Relaxed structures: CaRhIrSn2

Films of CaRhIrSn2 with (100) faces were cut to different thicknesses. Each has the bulk's composition, and bare surfaces. Indices refer to the conventional cell of the ordered crystal (P4/nmm). The in-plane lattice was held at the bulk's, and all atoms relaxed.

CaRhIrSn2 (P4/nmm), relaxed in PBEsol (GPAW):
{"group": "P4/nmm", "origin": 2, "cell": {"a": 4.417, "c": 10.823}, "sites": [["Ca", "2c", 0.25, 0.25, 0.7565], ["Ir", "2c", 0.25, 0.25, 0.3653], ["Rh", "2a", 0.25, 0.75, 0], ["Sn", "2b", 0.25, 0.75, 0.5], ["Sn", "2c", 0.25, 0.25, 0.1268]]}

The (100) surface of CaRhIrSn2 (P4/nmm), 4.4 Å film, relaxed in r2SCAN (VASP):
10
Lattice="4.4612 0 0 0 10.816 0 0 0 15.2086" pbc="T T F"
Sn 0 5.861 5.876
Sn 2.231 9.063 6.49
Ca 2.231 2.861 6.671
Rh 0 10.492 7.006
Ir 2.231 6.467 7.135
Ir 0 4.349 8.074
Rh 2.231 0.324 8.203
Ca 0 7.955 8.537
Sn 0 1.753 8.719
Sn 2.231 4.955 9.333

The (100) surface of CaRhIrSn2 (P4/nmm), 4.4 Å film, relaxed in PBEsol (GPAW):
10
Lattice="4.4172 0 0 0 10.8228 0 0 0 15.2086" pbc="T T F"
Sn 0 5.993 5.843
Sn 2.209 9.007 6.545
Ca 2.209 2.914 6.64
Rh 0 10.424 7.066
Ir 2.209 6.384 7.189
Ir 0 4.438 8.02
Rh 2.209 0.399 8.143
Ca 0 7.909 8.569
Sn 0 1.816 8.663
Sn 2.209 4.829 9.365

The (100) surface of CaRhIrSn2 (P4/nmm), 6.6 Å film, relaxed in r2SCAN (VASP):
15
Lattice="4.4612 0 0 0 10.816 0 0 0 17.4172" pbc="T T F"
Sn 0 5.463 6.345
Sn 2.231 9.436 6.355
Ir 2.231 6.844 6.483
Ca 2.231 2.688 6.82
Rh 0 10.625 6.756
Sn 0 1.406 8.709
Ir 0 4.019 8.709
Sn 2.231 5.514 8.709
Ca 0 8.21 8.709
Rh 2.231 10.803 8.709
Ca 2.231 2.688 10.597
Rh 0 10.625 10.662
Ir 2.231 6.844 10.934
Sn 0 5.463 11.072
Sn 2.231 9.436 11.062

The (100) surface of CaRhIrSn2 (P4/nmm), 6.6 Å film, relaxed in PBEsol (GPAW):
15
Lattice="4.4172 0 0 0 10.8228 0 0 0 17.4172" pbc="T T F"
Sn 0 5.47 6.363
Sn 2.209 9.431 6.37
Ir 2.209 6.851 6.5
Ca 2.209 2.68 6.84
Rh 0 10.634 6.782
Sn 0 1.427 8.709
Ir 0 4.021 8.709
Sn 2.209 5.515 8.709
Ca 0 8.215 8.709
Rh 2.209 10.817 8.709
Ca 2.209 2.68 10.577
Rh 0 10.634 10.635
Ir 2.209 6.851 10.917
Sn 2.209 9.431 11.048
Sn 0 5.47 11.054

The (100) surface of CaRhIrSn2 (P4/nmm), 8.8 Å film, relaxed in r2SCAN (VASP):
20
Lattice="4.4612 0 0 0 10.816 0 0 0 19.6258" pbc="T T F"
Sn 0 5.583 6.216
Sn 2.231 9.6 6.338
Ir 2.231 6.992 6.426
Rh 0 10.805 6.837
Ca 2.231 2.713 6.857
Ir 0 4.118 8.537
Ca 0 8.234 8.454
Sn 2.231 5.6 8.648
Rh 2.231 0.092 8.682
Sn 0 1.513 8.9
Sn 2.231 9.303 10.726
Rh 0 10.724 10.943
Sn 0 5.216 10.978
Ir 2.231 6.698 11.089
Ca 2.231 2.582 11.172
Rh 2.231 0.011 12.789
Ca 0 8.103 12.769
Ir 0 3.824 13.2
Sn 0 1.216 13.288
Sn 2.231 5.233 13.41

The (100) surface of CaRhIrSn2 (P4/nmm), 8.8 Å film, relaxed in PBEsol (GPAW):
20
Lattice="4.4172 0 0 0 10.8228 0 0 0 19.6258" pbc="T T F"
Sn 0 5.606 6.24
Sn 2.209 9.612 6.363
Ir 2.209 7.015 6.457
Rh 0 0.014 6.875
Ca 2.209 2.704 6.892
Ir 0 4.127 8.538
Ca 0 8.242 8.454
Rh 2.209 0.105 8.698
Sn 2.209 5.611 8.657
Sn 0 1.54 8.931
Sn 2.209 9.283 10.694
Rh 0 10.717 10.928
Sn 0 5.212 10.969
Ir 2.209 6.696 11.088
Ca 2.209 2.58 11.171
Ca 0 8.119 12.734
Rh 2.209 10.808 12.751
Ir 0 3.808 13.169
Sn 0 1.211 13.263
Sn 2.209 5.217 13.386
